Relaxed structures: W2Co3Ni3

Films of W2Co3Ni3 with (10-10) faces were cut to different thicknesses. Each has the bulk's composition, and bare surfaces. Indices refer to the conventional cell of the ordered crystal (R32). The in-plane lattice was held at the bulk's, and all atoms relaxed.

The (10-10) surface of W2Co3Ni3 (R32), 3.9 Å film, spin-polarized, relaxed in r2SCAN:
16
Lattice="6.6976 0 0 0 7.182 0 0 0 15.9231" pbc="T T F"
Ni 4.831 3.284 6.555
Co 0.398 4.522 6.626
Co 1.655 2.398 6.692
Co 2.031 6.736 6.752
Ni 6.383 0.761 6.969
Ni 4.765 6.049 7.255
W 3.811 1.186 7.466
W 2.916 4.421 7.558
W 6.265 2.761 8.365
W 0.462 5.996 8.457
Ni 1.417 1.133 8.668
Ni 3.034 6.421 8.954
Co 5.38 0.446 9.171
Co 5.004 4.784 9.231
Co 3.747 2.66 9.297
Ni 1.482 3.898 9.368

The (10-10) surface of W2Co3Ni3 (R32), 3.9 Å film, spin-polarized, relaxed in PBEsol:
16
Lattice="6.6887 0 0 0 7.1488 0 0 0 15.9231" pbc="T T F"
Ni 4.809 3.304 6.419
Co 1.691 2.292 6.667
Co 0.387 4.496 6.718
Co 2.022 6.764 6.827
Ni 6.406 0.791 7.014
Ni 4.77 5.919 7.214
W 3.81 1.214 7.464
W 2.86 4.225 7.606
W 6.204 2.924 8.317
W 0.465 5.934 8.459
Ni 1.425 1.23 8.709
Ni 3.061 6.357 8.909
Co 5.367 0.385 9.096
Co 3.732 2.652 9.205
Co 5.036 4.856 9.256
Ni 1.464 3.845 9.504

The (10-10) surface of W2Co3Ni3 (R32), 5.8 Å film, spin-polarized, relaxed in r2SCAN:
24
Lattice="6.6976 0 0 0 7.182 0 0 0 17.854" pbc="T T F"
Co 0.965 7.15 6.52
Co 1.265 2.326 6.645
Ni 5.308 3.448 6.942
Co 0.64 4.773 6.92
W 3.673 1.237 6.967
Ni 5.274 6.076 6.963
Ni 6.094 1.21 7.637
Ni 2.709 6.133 7.643
W 2.807 3.738 7.724
Co 4.426 0.019 8.916
Ni 2.006 1.197 8.927
Co 4.426 2.375 8.938
W 0.28 3.29 8.933
Co 4.784 4.788 8.927
W 0.28 6.286 8.921
W 2.807 5.838 10.13
Ni 6.094 1.184 10.217
Ni 2.709 3.443 10.211
W 3.673 1.157 10.887
Ni 5.274 3.5 10.891
Co 0.64 4.803 10.934
Ni 5.308 6.128 10.912
Co 1.265 0.068 11.209
Co 0.965 2.426 11.334

The (10-10) surface of W2Co3Ni3 (R32), 5.8 Å film, spin-polarized, relaxed in PBEsol:
24
Lattice="6.6887 0 0 0 7.1488 0 0 0 17.854" pbc="T T F"
Co 1.116 0.053 6.725
Co 1.191 2.391 6.806
Ni 5.351 3.437 6.895
W 3.594 1.126 6.98
Ni 5.221 6.058 6.96
Co 0.676 4.793 7.054
Ni 6.024 1.184 7.589
W 2.883 3.711 7.594
Ni 2.723 6.053 7.797
Ni 2.014 1.191 8.927
Co 4.422 2.373 8.887
W 0.199 3.263 8.944
Co 4.763 4.766 8.927
W 0.199 6.269 8.91
Co 4.422 0.01 8.967
Ni 2.723 3.479 10.057
Ni 6.024 1.199 10.265
W 2.883 5.821 10.26
Co 0.676 4.739 10.8
W 3.594 1.257 10.874
Ni 5.221 3.474 10.894
Ni 5.351 6.094 10.959
Co 1.191 7.14 11.048
Co 1.116 2.33 11.129

The (10-10) surface of W2Co3Ni3 (R32), 7.7 Å film, spin-polarized, relaxed in r2SCAN (doubtful):
32
Lattice="6.6976 0 0 0 7.182 0 0 0 19.7848" pbc="T T F"
Co 1.151 2.379 6.572
Co 1.295 7.147 6.741
Ni 5.391 3.45 6.794
Co 0.632 4.85 6.805
Ni 4.929 5.946 7.003
W 3.556 0.936 7.066
W 2.995 3.696 7.379
Ni 6.007 1.095 7.502
Ni 2.468 5.845 8.423
Ni 1.879 1.334 8.798
Co 4.466 2.363 8.79
W 0.22 3.305 8.784
W 0.017 6.295 8.808
Co 4.789 4.765 9.021
Co 4.316 7.164 9.145
Ni 2.772 3.599 9.766
Ni 6.121 1.189 10.019
Co 0.967 4.806 10.64
Co 1.44 0.023 10.764
W 3.569 1.483 11.001
Co 1.117 2.425 10.995
Ni 5.228 3.454 10.986
W 3.366 5.675 10.977
Ni 5.816 6.125 11.362
Ni 2.658 3.693 12.283
W 6.344 1.092 12.406
W 0.208 3.852 12.719
Ni 1.58 6.024 12.782
Ni 2.042 1.338 12.991
Co 4.644 4.823 13.043
Co 3.981 7.12 12.98
Co 4.499 2.409 13.213

The (10-10) surface of W2Co3Ni3 (R32), 7.7 Å film, spin-polarized, relaxed in PBEsol:
32
Lattice="6.6887 0 0 0 7.1488 0 0 0 19.7848" pbc="T T F"
Co 1.238 2.37 6.735
Ni 5.412 3.402 6.761
Co 1.236 7.104 6.815
Co 0.673 4.804 6.95
Ni 4.97 5.924 6.998
W 3.484 0.859 7.12
W 3.024 3.742 7.359
Ni 5.985 1.099 7.501
Ni 2.505 5.856 8.389
Co 4.432 2.346 8.766
W 0.177 3.301 8.798
W 0.031 6.248 8.833
Ni 1.817 1.307 8.852
Co 4.743 4.724 8.984
Co 4.356 7.103 9.146
Ni 2.739 3.572 9.736
Ni 6.084 1.193 10.049
Co 1.011 4.812 10.638
Co 1.398 0.042 10.8
Ni 5.161 3.459 10.933
W 3.521 1.465 10.987
Co 1.087 2.42 11.019
W 3.375 5.667 10.952
Ni 5.849 6.059 11.396
Ni 2.641 3.667 12.283
W 6.368 1.024 12.426
W 0.14 3.907 12.665
Ni 1.625 5.99 12.787
Co 4.018 7.111 12.834
Ni 2.068 1.364 13.024
Co 4.581 4.81 12.97
Co 4.582 2.396 13.05

The (10-10) surface of W2Co3Ni3 (R32), 9.7 Å film, relaxed in r2SCAN:
40
Lattice="6.6976 0 0 0 7.182 0 0 0 21.7157" pbc="T T F"
Ni 5.433 3.391 6.724
Co 1.241 2.371 6.765
Co 1.181 7.113 6.835
Ni 5.045 5.992 6.943
Co 0.628 4.813 7.007
W 3.444 0.847 7.124
W 3.042 3.731 7.268
Ni 5.988 1.105 7.544
Ni 2.515 5.86 8.303
Co 4.422 2.352 8.757
W 0.126 3.29 8.847
Ni 1.686 1.244 8.856
Co 4.709 4.744 8.873
W 0.028 6.278 8.907
Co 4.366 7.125 9.098
Ni 2.661 3.569 9.617
Ni 5.982 1.154 10.264
Co 1.05 4.797 10.668
W 3.434 5.681 10.845
Co 1.423 0 10.858
W 3.434 1.5 10.871
Ni 5.167 3.591 10.858
Co 1.05 2.385 11.048
Ni 5.982 6.028 11.452
Ni 2.661 3.613 12.099
Co 4.366 0.057 12.617
W 0.028 0.904 12.808
Co 4.709 2.438 12.843
W 0.126 3.892 12.869
Ni 1.686 5.938 12.859
Co 4.422 4.83 12.959
Ni 2.515 1.322 13.412
Ni 5.988 6.077 14.172
W 3.042 3.451 14.447
W 3.444 6.335 14.592
Co 0.628 2.369 14.709
Ni 5.045 1.19 14.772
Co 1.181 0.069 14.881
Ni 5.433 3.791 14.992
Co 1.241 4.811 14.95

The (10-10) surface of W2Co3Ni3 (R32), 9.7 Å film, relaxed in PBEsol:
40
Lattice="6.6887 0 0 0 7.1488 0 0 0 21.7157" pbc="T T F"
Ni 5.435 3.383 6.737
Co 1.246 2.365 6.787
Co 1.179 7.079 6.846
Ni 5.054 5.963 6.949
Co 0.644 4.786 7.013
W 3.433 0.845 7.125
W 3.052 3.74 7.262
Ni 5.978 1.103 7.547
Ni 2.497 5.836 8.338
Co 4.416 2.347 8.757
Ni 1.691 1.231 8.863
W 0.127 3.27 8.858
Co 4.697 4.726 8.877
W 0.022 6.255 8.914
Co 4.355 7.099 9.095
Ni 2.65 3.553 9.612
Ni 5.959 1.151 10.278
Co 1.047 4.776 10.673
W 3.427 5.651 10.849
Co 1.41 0 10.858
W 3.427 1.498 10.866
Ni 5.165 3.574 10.858
Co 1.047 2.373 11.043
Ni 5.959 5.998 11.437
Ni 2.65 3.596 12.103
Co 4.355 0.05 12.621
W 0.022 0.894 12.802
Co 4.697 2.423 12.838
W 0.127 3.879 12.858
Ni 1.691 5.918 12.853
Co 4.416 4.802 12.958
Ni 2.497 1.312 13.377
Ni 5.978 6.046 14.169
W 3.052 3.409 14.454
W 3.433 6.303 14.591
Co 0.644 2.363 14.703
Ni 5.054 1.185 14.766
Co 1.179 0.07 14.87
Co 1.246 4.783 14.928
Ni 5.435 3.766 14.979
